K3Fe2NiF9 (P4/mmm)

The starting structure is that of K3MgCu2F9 (P4/mmm), with Cu replaced by Fe, and Mg replaced by Ni.

VASP relaxed the atoms and the lattice in PBE+U, with PBE PAW potentials (F, K_sv, Fe_pv, Ni_pv), a 520 eV cutoff, Gaussian smearing of 0.05 eV, U = 5.3 eV on Fe d, U = 6.2 eV on Ni d and 6×6×2 k-points along the computed cell's own vectors. r2SCAN was run once at that geometry, with no U, from the same starting spins. The spins are collinear and spin–orbit coupling is left out, so no moment has an orbital part. An atom's moment is the part within a sphere round it, so the atoms' moments needn't add up to the cell's. In a test, such moments on V to Ni lay typically 0.2 to 0.4 μB from measured ordered moments. In a test, a search of spin orders like the one below ended with antiparallel spins for three in four known antiferromagnets, and with parallel ones for seven in eight ferromagnets.

Computing times, on virtual CPUs of a shared Intel Xeon server
Method | k-points | Work | Runs | Total CPU time
PBE+U (VASP) | 6×6×2 | 1 cell of 15 atoms, relaxed | 7 | 2.8 h
r2SCAN (VASP) | 6×6×2 | 1 cell of 15 atoms, fixed geometry | 1 | 80 min
A total includes any relaxation, mostly from another method's geometry, and further runs for band edges, spin states, other properties or references, whose cells and meshes can differ.

The PBE+U formation energy is against the pure elements, each relaxed by the same method but with no U on Fe or Ni. It includes the fitted corrections of Wang et al. (2021) that the Materials Project uses: −0.462 eV for each F, −2.256 eV for each Fe and −2.541 eV for each Ni. In a test on known compounds, such values lay typically 0.05 eV per atom from measured enthalpies, and over 0.18 in one case of ten. It doesn't show whether the crystal is stable against other compounds.

The crystal is tetragonal (P4/mmm). Its 15-atom cell in fractional coordinates:
a, b, c = 4.185, 4.185, 12.249 Å; α, β, γ = 90°, 90°, 90°
F 0.5 0 0
F 0.5 0 0.332
F 0.5 0 0.668
F 0.5 0.5 0.8366
F 0.5 0.5 0.1634
F 0.5 0.5 0.5
F 0 0.5 0
F 0 0.5 0.332
F 0 0.5 0.668
K 0 0 0.8344
K 0 0 0.1656
K 0 0 0.5
Fe 0.5 0.5 0.3315
Fe 0.5 0.5 0.6685
Ni 0.5 0.5 0

Spin moments in μB, in the same order of atoms:
PBE+U: −0.04 0.03 0.03 0.00 0.00 0.05 −0.04 0.03 0.03 0.00 0.00 0.00 3.79 3.79 −1.85
r2SCAN: −0.06 0.06 0.06 0.02 0.02 0.08 −0.06 0.06 0.06 0.00 0.00 0.00 3.73 3.73 −1.72

Property | Method and value
Net spin moment of the 15-atom cell | PBE+U gives 6.00 μB, r2SCAN gives 6.14 μB
Formation energy | PBE+U gives −2.756 eV/atom
Volume | PBE+U gives 14.30 Å³ per atom

In PBE+U the state given has antiparallel spins that don't cancel, and a gap at the computed k-points. Its spins started with sizes of 5 μB on Fe and 3 μB on Ni. The crystal was first relaxed from a start with parallel spins, and two other patterns of signs were then tried at that geometry. The lower lay 8 meV per atom of Fe or Ni below the first state, so it was relaxed in its turn and is the one given. The first had parallel spins, with a net moment of 10.00 μB for this cell. So small a difference leaves the true order open. The relaxation kept the symmetry of the atoms and their starting spins. Any distortions of under 0.02 Å were then averaged out.